Relaxed structures: Bi3AlO6

Biaxial strain was applied to Bi3AlO6 in the (0001) plane. Positive strain is tensile. Indices refer to the conventional cell of the ordered crystal (R3). The atoms and the rest of the lattice relaxed, so that the only stress is the imposed one.

Bi3AlO6 (R3), -3% biaxial strain in the (0001) plane, relaxed in PBE (VASP):
{"group": "R3", "cell": {"a": 5.651, "c": 15.617}, "sites": [["Al", "3a", 0, 0, 0.6542], ["Bi", "3a", 0, 0, 0.136], ["Bi", "3a", 0, 0, 0.3517], ["Bi", "3a", 0, 0, 0.8661], ["O", "9b", 0.0414, 0.2838, 0.7387], ["O", "9b", 0.0674, 0.7151, 0.2586]]}

Bi3AlO6 (R3), -1.5% biaxial strain in the (0001) plane, relaxed in PBE (VASP):
{"group": "R3", "cell": {"a": 5.738, "c": 15.223}, "sites": [["Al", "3a", 0, 0, 0.3478], ["Bi", "3a", 0, 0, 0.1371], ["Bi", "3a", 0, 0, 0.6459], ["Bi", "3a", 0, 0, 0.8624], ["O", "9b", 0.0149, 0.6058, 0.076], ["O", "9b", 0.0944, 0.3882, 0.9263]]}

Bi3AlO6 (R3), +1.5% biaxial strain in the (0001) plane, relaxed in PBE (VASP):
{"group": "R3", "cell": {"a": 5.913, "c": 14.678}, "sites": [["Al", "3a", 0, 0, 0.3499], ["Bi", "3a", 0, 0, 0.1394], ["Bi", "3a", 0, 0, 0.6429], ["Bi", "3a", 0, 0, 0.8628], ["O", "9b", 0.0091, 0.5895, 0.0776], ["O", "9b", 0.0984, 0.3959, 0.9241]]}

Bi3AlO6 (R3), +3% biaxial strain in the (0001) plane, relaxed in PBE (VASP):
{"group": "R3", "cell": {"a": 6.0, "c": 14.47}, "sites": [["Al", "3a", 0, 0, 0.6496], ["Bi", "3a", 0, 0, 0.1362], ["Bi", "3a", 0, 0, 0.3577], ["Bi", "3a", 0, 0, 0.8601], ["O", "9b", 0.0357, 0.2681, 0.7435], ["O", "9b", 0.09, 0.7503, 0.2553]]}

Bi3AlO6 (R3), +3% biaxial strain in the (0001) plane, other dimensions held, relaxed in PBE (VASP):
{"group": "R3", "cell": {"a": 6.0, "c": 14.929}, "sites": [["Al", "3a", 0, 0, 0.3501], ["Bi", "3a", 0, 0, 0.1451], ["Bi", "3a", 0, 0, 0.6476], ["Bi", "3a", 0, 0, 0.8631], ["O", "9b", 0.007, 0.5765, 0.0751], ["O", "9b", 0.1077, 0.3935, 0.9229]]}
